Relaxed structures: HfTaTe4

The amount of Sc in a sheet of HfTaTe4 was varied, by putting it in place of one Hf atom in cells of 36 and 24 atoms. In each cell the atoms and the in-plane lattice relaxed.

Sc substituting for Hf in a sheet of HfTaTe4, 16.7% Sc, relaxed in PBE (GPAW):
36
Lattice="11.4682 6.6548 0 -11.4682 6.6548 0 0 0 16.6555" pbc="T T F"
Te -3.819 2.256 6.546
Te 3.819 2.256 6.546
Te -5.74 5.5 6.52
Te -1.916 5.506 6.525
Te 1.916 5.506 6.525
Te 5.74 5.5 6.52
Te -3.829 8.904 6.545
Te 0 8.903 6.54
Te 3.829 8.904 6.545
Te -1.915 12.144 6.508
Te 1.915 12.144 6.508
Te 0 2.269 6.553
Sc 0 0 8.328
Ta -5.734 3.327 8.328
Ta -1.907 3.318 8.336
Ta 1.907 3.318 8.336
Ta 5.734 3.327 8.328
Hf -7.674 6.655 8.328
Hf -3.837 6.655 8.328
Hf 0 6.655 8.328
Hf 3.837 6.655 8.328
Hf 7.674 6.655 8.328
Ta -1.907 9.991 8.319
Ta 1.907 9.991 8.319
Te -1.915 1.165 10.147
Te 1.915 1.165 10.147
Te -3.829 4.406 10.11
Te 0 4.406 10.116
Te 3.829 4.406 10.11
Te -5.74 7.81 10.135
Te -1.916 7.803 10.131
Te 1.916 7.803 10.131
Te 5.74 7.81 10.135
Te 0 11.041 10.103
Te -3.819 11.054 10.11
Te 3.819 11.054 10.11

Sc substituting for Hf in a sheet of HfTaTe4, 25% Sc, relaxed in PBE (GPAW):
24
Lattice="7.6276 6.6591 0 -7.6276 6.6591 0 0 0 16.6555" pbc="T T F"
Te -5.725 5.485 6.509
Te -1.917 5.513 6.522
Te 1.917 5.513 6.522
Te 5.725 5.485 6.509
Te -3.826 8.911 6.546
Te 0 8.903 6.526
Te 3.826 8.911 6.546
Te 0 2.275 6.562
Sc 0 0 8.328
Ta -1.903 3.357 8.332
Ta 1.903 3.357 8.332
Hf -3.864 6.659 8.328
Hf 0 6.659 8.328
Hf 3.864 6.659 8.328
Ta -1.903 9.961 8.323
Ta 1.903 9.961 8.323
Te -3.826 4.407 10.11
Te 0 4.415 10.129
Te 3.826 4.407 10.11
Te -5.725 7.833 10.146
Te -1.917 7.805 10.134
Te 1.917 7.805 10.134
Te 5.725 7.833 10.146
Te 0 11.043 10.094
